Crystal record: LiNi2BiO4 (C2/m)

The starting structure is that of LiCu2BiO4 (P4/nmm), with Cu replaced by Ni.

VASP relaxed the atoms and the lattice in PBE+U, with PBE PAW potentials (Li_sv, O, Ni_pv, Bi), a 520 eV cutoff, Gaussian smearing of 0.05 eV, U = 6.2 eV on Ni d and 4×4×5 k-points along the computed cell's own vectors. r2SCAN was run once at that geometry, with no U, from the same starting spins. The spins are collinear and spin–orbit coupling is left out, so no moment has an orbital part. An atom's moment is the part within a sphere round it, so the atoms' moments needn't add up to the cell's. In a test, such moments on V to Ni lay typically 0.2 to 0.4 μB from measured ordered moments. In a test, a search of spin orders like the one below ended with antiparallel spins for three in four known antiferromagnets, and with parallel ones for seven in eight ferromagnets.

Computing times, on virtual CPUs of a shared server
Method | k-points | Work | Runs | Total CPU time
PBE+U (VASP) | 4×4×5 | 1 cell of 16 atoms, relaxed | 15 | 18 h
r2SCAN (VASP) | 4×4×5 | 1 cell of 16 atoms, fixed geometry | 1 | 2.1 h
A total includes any relaxation, mostly from another method's geometry, and further runs for band edges, spin states, other properties or references, whose cells and meshes can differ.

The relaxed crystal lies within 0.1 Å of the higher symmetry P4/nmm. In a test of crystals so near a higher symmetry, about one in twenty had stopped over 1 meV per atom short of its minimum. The PBE+U formation energy is against the pure elements, each relaxed by the same method but with no U on Ni. It includes the fitted corrections of Wang et al. (2021) that the Materials Project uses: −0.687 eV for each O and −2.541 eV for each Ni. In a test on known compounds, such values lay typically 0.05 eV per atom from measured enthalpies, and over 0.18 in one case of ten. It doesn't show whether the crystal is stable against other compounds.

The crystal is monoclinic (C2/m). Its 16-atom cell in extended XYZ format, in Å:
16
Lattice="6.9036 0.0127 0.0309 0.0127 6.9036 0.0309 0.0201 0.0201 4.492" pbc="T T T"
Li 0.029 6.907 2.277
Li 3.462 3.475 2.277
O 1.571 6.921 3.523
O 0.016 5.365 1.031
O 5.373 6.922 3.582
O 1.92 3.461 1.031
O 0.015 1.564 0.972
O 3.463 1.915 3.551
O 5.022 3.473 1.003
O 3.475 5.017 3.523
Ni 1.729 1.729 0.015
Ni 1.735 5.181 0.031
Ni 5.187 5.187 0.046
Ni 5.181 1.735 0.031
Bi 0.017 3.462 2.083
Bi 3.474 6.92 2.471

Spin moments in μB, in the same order of atoms:
PBE+U: 0.00 0.00 0.06 0.06 0.03 0.06 0.03 0.03 0.03 0.06 1.76 1.76 1.76 −1.74 0.00 0.00
r2SCAN: 0.00 0.00 0.04 0.04 0.01 0.04 0.01 0.01 0.01 0.04 0.06 1.56 0.06 0.02 0.01 0.01

Property | Method and value
Net spin moment of the 16-atom cell | PBE+U gives 4.00 μB, r2SCAN gives 2.01 μB
Formation energy | PBE+U gives −1.385 eV/atom
Volume | PBE+U gives 13.38 Å³ per atom

In PBE+U the state given has antiparallel spins that don't cancel, and a gap at the computed k-points. Its spins started with sizes of 3 μB on Ni. The crystal was first relaxed from a start with parallel spins, and two other patterns of signs were then tried at that geometry. The lower lay 72 meV per atom of Ni below the first state, so it was relaxed in its turn and is the one given. The first had parallel spins, with a net moment of 8.00 μB for this cell. An order that wasn't tried may lie lower. The relaxation kept the symmetry of the atoms and their starting spins. Any distortions of under 0.02 Å were then averaged out. The crystal started in the space group P4/nmm and ended in C2/m. That change may belong to this one state at 0 K, and need not be seen in a sample. r2SCAN reached another spin state than PBE+U did.